Relaxed structures: RuSbS

Films of RuSbS with (001) faces were cut to different thicknesses. Each has the bulk's composition, and bare surfaces. Indices refer to the conventional cell of the ordered crystal (P21/c). The in-plane lattice was held at the bulk's, and all atoms relaxed.

The (001) surface of RuSbS (P21/c), 5.7 Å film, relaxed in PBEsol (VASP):
12
Lattice="6.1766 0 0 0 6.1077 0 0 0 17.2566" pbc="T T F"
S 0.342 4.755 6.645
Sb 3.502 3.476 7.024
Sb 4.831 0.429 7.374
Ru 2.338 5.68 7.369
S 1.698 1.749 7.537
Ru 5.851 2.827 7.905
Ru 1.908 3.281 9.352
S 6.061 4.358 9.72
Ru 5.421 0.427 9.888
Sb 2.927 5.678 9.883
Sb 4.257 2.631 10.233
S 1.24 1.353 10.612
